Relaxed structures: NiCuAl3

In NiCuAl3, every Ni atom was replaced by Co or Pt. Each began in the structure of NiCuAl3, and the atoms and the lattice relaxed within its symmetry.

PtCuAl3 (I4mm), held on the lattice of NiCuAl3, relaxed in PBEsol (VASP):
{"group": "I4mm", "cell": {"a": 2.804, "c": 16.784}, "sites": [["Al", "2a", 0, 0, 0.403], ["Al", "2a", 0, 0, 0.606], ["Al", "2a", 0, 0, 0.7886], ["Cu", "2a", 0, 0, 0.1963], ["Pt", "2a", 0, 0, 0.006]]}
